Computed properties of MgSbSe2I (C2/m)

The starting structure is a calculated one, made by putting other elements into a structure from the Materials Project or the Crystallography Open Database and relaxing it with the learned potential PET-OMat.

How was it computed?
Structure relaxed by HSE06 in the program VASP. Relaxed separately: r2SCAN (VASP) and the machine-learned potential PET-OMAD-S.

Computing times, on virtual CPUs of a shared Intel Xeon server
Method | k-points | One run
HSE06 (VASP) | 4×4×2 | not given
r2SCAN (VASP) | 7×7×3 | not given
r2SCAN+D3(BJ) (VASP) | 7×7×3 | not given
TASK (GPAW) | 7×7×3 | 7.3 min on 6 CPUs
DD-r2SCANH (VASP) | 4×4×2 | not given
PET-OMAD-S | n/a | under 1 s on 1 CPU
One run is the wall time to compute the 10-atom cell from scratch, at fixed geometry with those k-points, plus any analysis of its bands, orbitals and charges, which differs between methods. One run of DD-r2SCANH (VASP) leaves out the run for its permittivity. Semilocal runs correct the energies, forces and stresses of HSE06 (VASP) for a coarse k-mesh, and a single run's time leaves them out.

Spin-orbit coupling is left out of the properties listed below, though the crystal holds I and Sb. The formation energy's elemental references include the I2 molecule. The HSE06 k-mesh is coarse, which can put its gap about 0.05 eV off.

Where are the atoms?
data_MgSbSe2I
_symmetry_space_group_name_H-M 'C2/m'
_symmetry_Int_Tables_number 12
_cell_length_a 13.507
_cell_length_b 4.034
_cell_length_c 10.329
_cell_angle_alpha 90
_cell_angle_beta 91.67
_cell_angle_gamma 90
loop_
_atom_site_label
_atom_site_fract_x
_atom_site_fract_y
_atom_site_fract_z
Mg1 0 0 0
Mg2 0 0 0.5
Se1 0.0738 0 0.7603
Se2 0.6381 0 0.0529
Sb1 0.2979 0 0.1803
I1 0.3665 0 0.5756

What does the calculation predict?
Property | HSE06 | r2SCAN | PET-OMAD-S
Band gap (eV) | 1.94 | 1.56 | n/a
Formation energy (eV/atom) | −0.807 | −0.863 | −0.754
Volume per atom (Å³) | 28.13 | 28.29 | 26.81
Bulk modulus (GPa) | n/a | n/a | 32
Harmonic-mean electron mass (m_e) | n/a | 0.337 | n/a
Harmonic-mean hole mass (m_e) | n/a | 0.71 | n/a

In HSE06 the gap is nearly direct. PBEsol in the program VASP disagrees on the harmonic-mean hole mass, giving 0.95 m_e.

What is known of its stability?
At 0 K, PET-OMAD-S finds no imaginary vibration in a supercell of 40 atoms.